Crystal record: Ba2CuAl7 (P-4m2)

Ba2CuAl7 was built from Ba2ZnAl7 (P-4m2) by replacing Zn by Cu.

How was it computed?
The geometry is from r2SCAN (our DFT code, 500 eV cutoff) under symmetry constraints. Values from the hybrid HSE06 (our DFT code), PBEsol (our DFT code) and the machine-learned potential SevenNet-0 follow a separate relaxation.

Computing times, on virtual CPUs of a shared AMD EPYC server
Method | k-points | One run
r2SCAN (our DFT code) | 7×7×3 | 33 s on 1 CPU
PBEsol (our DFT code) | 7×7×3 | 25 s on 1 CPU
OFR2 (VASP) | 7×7×3 | not given
revTPSS (VASP) | 7×7×3 | not given
HSE03 (our DFT code) | 7×7×3 | 51 s on 4 CPUs
HSE06 (our DFT code) | 7×7×3 | 60 s on 4 CPUs
SevenNet-0 | n/a | under 1 s on 1 CPU
One run is the wall time to compute the 10-atom cell from scratch, at fixed geometry with those k-points, plus any analysis of its bands, orbitals and charges, which differs between methods.

In a related crystal, the density of states at E_F still moved on a denser k-mesh. HSE06 tends to make a metal's bands too wide and its moments too large, so a GGA is often nearer to measurement. The density of states is a broadened average over interpolated bands, and can be 20% or more from the value at the Fermi level itself.

Where are the atoms?
The crystal is tetragonal, P-4m2 (No. 115), with a = 4.523 Å, c = 11.229 Å. Its sites are Al 1b (1/2, 1/2, 0), 1c (1/2, 1/2, 1/2), 1d (0, 0, 1/2), 2g (1/2, 0, 0.3649), 2g (1/2, 0, 0.1190); Cu 1a (0, 0, 0); Ba 2g (0, 1/2, 0.2457).

What does the calculation predict?
Property | Method and value
Formation energy (eV/atom) | r2SCAN gives −0.241, HSE06 gives −0.250, PBEsol gives −0.217, SevenNet-0 gives −0.248
Volume per atom (Å³) | r2SCAN gives 22.97, HSE06 gives 22.95, PBEsol gives 22.24, SevenNet-0 gives 23.18
Bulk modulus (GPa) | HSE06 gives 55
Density of states at E_F (states/eV per atom) | r2SCAN gives 0.35, HSE06 gives 0.31, PBEsol gives 0.36
Highest phonon at Γ (cm⁻¹) | PBEsol gives 347, SevenNet-0 gives 294

It has no band gap in r2SCAN. It has none in HSE03 or HSE06 either.

What is known of its stability?
At 0 K, PBEsol finds an imaginary vibration in a supercell of 180 atoms, which may only come from too few k-points.